Relaxed structures: MgZn4O5

One point defect at a time was put into MgZn4O5: O vacancy (site 3 of 5); H interstitial. The perfect cell has 30 atoms. Its lattice was held, and the atoms relaxed.

A neutral O vacancy (site 3 of 5) in MgZn4O5 (Cm), 30-atom cell, relaxed in r2SCAN (VASP):
29
Lattice="5.3471 -4.8469 -0.0068 5.3471 4.8469 -0.0068 -3.8976 0 6.8632" pbc="T T T"
Zn 5.332 -1.626 0.009
Zn 0.213 0 0.029
Zn 5.332 1.626 0.009
O 7.294 -1.66 0.35
O 7.294 1.66 0.35
Zn 2.38 -1.449 1.271
Zn 7.812 0 1.334
Zn 2.38 1.449 1.271
O 4.323 -1.605 1.723
O -0.924 0 1.685
O 4.323 1.605 1.723
Mg 4.833 -3.233 2.726
Mg 4.841 0 2.735
Mg 4.833 3.233 2.726
O 1.44 -1.601 3.039
O 6.791 0 3.047
O 1.44 1.601 3.039
Zn 1.96 -3.22 4.081
Zn 1.918 0 4.131
Zn 1.96 3.22 4.081
O 3.907 -3.261 4.477
O 3.88 0 4.461
O 3.907 3.261 4.477
Zn 4.392 -1.617 5.5
Zn 4.392 1.617 5.5
Zn -1.099 0 5.672
O 1.011 -3.265 5.836
O 1.011 3.265 5.836
O 0.911 0 5.852

A neutral O vacancy (site 3 of 5) in MgZn4O5 (Cm), 30-atom cell, relaxed in PBEsol (VASP):
29
Lattice="5.3447 -4.8502 -0.0081 5.3447 4.8502 -0.0081 -3.8974 0 6.8591" pbc="T T T"
Zn 5.326 -1.624 0.002
Zn 0.216 0 0.028
Zn 5.326 1.624 0.002
O 7.285 -1.658 0.35
O 7.285 1.658 0.35
Zn 2.376 -1.451 1.264
Zn 7.809 0 1.331
Zn 2.376 1.451 1.264
O 4.315 -1.605 1.711
O -0.923 0 1.677
O 4.315 1.605 1.711
Mg 4.83 -3.234 2.722
Mg 4.838 0 2.728
Mg 4.83 3.234 2.722
O 1.448 -1.605 3.037
O 6.797 0 3.046
O 1.448 1.605 3.037
Zn 1.964 -3.224 4.082
Zn 1.916 0 4.124
Zn 1.964 3.224 4.082
O 3.906 -3.264 4.485
O 3.874 0 4.462
O 3.906 3.264 4.485
Zn 4.387 -1.614 5.499
Zn 4.387 1.614 5.499
Zn -1.104 0 5.681
O 1.01 -3.269 5.831
O 0.905 0 5.842
O 1.01 3.269 5.831

A neutral H interstitial in MgZn4O5 (Cm), 30-atom cell, relaxed in r2SCAN (VASP):
31
Lattice="5.3471 -4.8469 -0.0068 5.3471 4.8469 -0.0068 -3.8976 0 6.8632" pbc="T T T"
Zn 5.256 -1.654 0.002
Zn 10.612 -0.018 0.031
Zn 5.326 1.577 0.014
O 1.876 -0.081 0.324
O 7.215 -1.671 0.367
O 7.257 1.565 0.356
Zn 2.524 1.504 1.203
Zn 2.388 -1.665 1.374
Zn 7.73 -0.046 1.374
O 4.329 -1.649 1.749
O 4.367 1.563 1.746
O 4.315 4.79 1.759
H 6.488 -2.16 2.357
Mg 4.665 -3.292 2.745
Mg 4.808 -0.04 2.747
Mg 4.8 3.182 2.733
O 1.299 1.875 2.901
O 1.378 -1.641 3.078
O 6.733 -0.061 3.095
Zn 1.861 -3.275 4.125
Zn 1.949 -0.199 4.219
Zn 1.956 3.316 4.299
O 3.845 -0.027 4.442
O 3.872 3.182 4.448
O 3.805 -3.26 4.469
Zn 4.296 -1.651 5.506
Zn -1.037 -0.035 5.479
Zn 4.314 1.575 5.506
O 0.908 -3.27 5.845
O 0.907 -0.014 5.829
O 0.881 3.194 5.894

A neutral H interstitial in MgZn4O5 (Cm), 30-atom cell, relaxed in PBEsol (VASP):
31
Lattice="5.3447 -4.8502 -0.0081 5.3447 4.8502 -0.0081 -3.8974 0 6.8591" pbc="T T T"
Zn 5.254 -1.654 -0.001
Zn 10.605 -0.019 0.027
Zn 5.323 1.582 0.012
O 1.87 -0.087 0.325
O 7.21 -1.673 0.37
O 7.251 1.566 0.356
Zn 2.517 1.497 1.204
Zn 2.39 -1.667 1.373
Zn 7.727 -0.044 1.369
O 4.327 -1.651 1.741
O 4.361 1.562 1.737
O 4.311 4.792 1.751
H 6.486 -2.13 2.321
Mg 4.665 -3.296 2.745
Mg 4.807 -0.04 2.745
Mg 4.795 3.182 2.73
O 1.304 1.901 2.885
O 1.382 -1.647 3.077
O 6.738 -0.059 3.093
Zn 1.862 -3.281 4.125
Zn 1.948 -0.21 4.223
Zn 1.954 3.31 4.292
O 3.84 -0.027 4.447
O 3.803 -3.264 4.477
O 3.868 3.181 4.452
Zn 4.29 -1.653 5.506
Zn -1.04 -0.04 5.478
Zn 4.312 1.575 5.506
O 0.907 -3.273 5.843
O 0.905 -0.012 5.827
O 0.877 3.197 5.887
